Relaxed structures: Mg2ZnO3

Biaxial strain was applied to Mg2ZnO3 in the (0001) plane. Positive strain is tensile. Indices refer to the conventional cell of the ordered crystal (P-3m1). On the cubic axes of the simpler crystal in which Mg and Zn aren't told apart, (0001) is of the type {111}. The atoms and the rest of the lattice relaxed, so that the only stress is the imposed one.

Mg2ZnO3 (P-3m1), -2% biaxial strain in the (0001) plane, relaxed in LDA (VASP):
{"group": "P-3m1", "cell": {"a": 2.904, "c": 7.304}, "sites": [["Mg", "2d", "1/3", "2/3", 0.6654], ["O", "1b", 0, 0, 0.5], ["O", "2d", "1/3", "2/3", 0.1726], ["Zn", "1a", 0, 0, 0]]}

Mg2ZnO3 (P-3m1), -1% biaxial strain in the (0001) plane, relaxed in LDA (VASP):
{"group": "P-3m1", "cell": {"a": 2.933, "c": 7.263}, "sites": [["Mg", "2d", "1/3", "2/3", 0.6657], ["O", "1b", 0, 0, 0.5], ["O", "2d", "1/3", "2/3", 0.1722], ["Zn", "1a", 0, 0, 0]]}

Mg2ZnO3 (P-3m1), +1% biaxial strain in the (0001) plane, relaxed in LDA (VASP):
{"group": "P-3m1", "cell": {"a": 2.992, "c": 7.182}, "sites": [["Mg", "2d", "1/3", "2/3", 0.6663], ["O", "1b", 0, 0, 0.5], ["O", "2d", "1/3", "2/3", 0.1713], ["Zn", "1a", 0, 0, 0]]}

Mg2ZnO3 (P-3m1), +2% biaxial strain in the (0001) plane, relaxed in LDA (VASP):
{"group": "P-3m1", "cell": {"a": 3.022, "c": 7.141}, "sites": [["Mg", "2d", "1/3", "2/3", 0.6666], ["O", "1b", 0, 0, 0.5], ["O", "2d", "1/3", "2/3", 0.1709], ["Zn", "1a", 0, 0, 0]]}

Mg2ZnO3 (P-3m1), +2% biaxial strain in the (0001) plane, other dimensions held, relaxed in LDA (VASP):
{"group": "P-3m1", "cell": {"a": 3.022, "c": 7.223}, "sites": [["Mg", "2d", "1/3", "2/3", 0.6666], ["O", "1b", 0, 0, 0.5], ["O", "2d", "1/3", "2/3", 0.1709], ["Zn", "1a", 0, 0, 0]]}
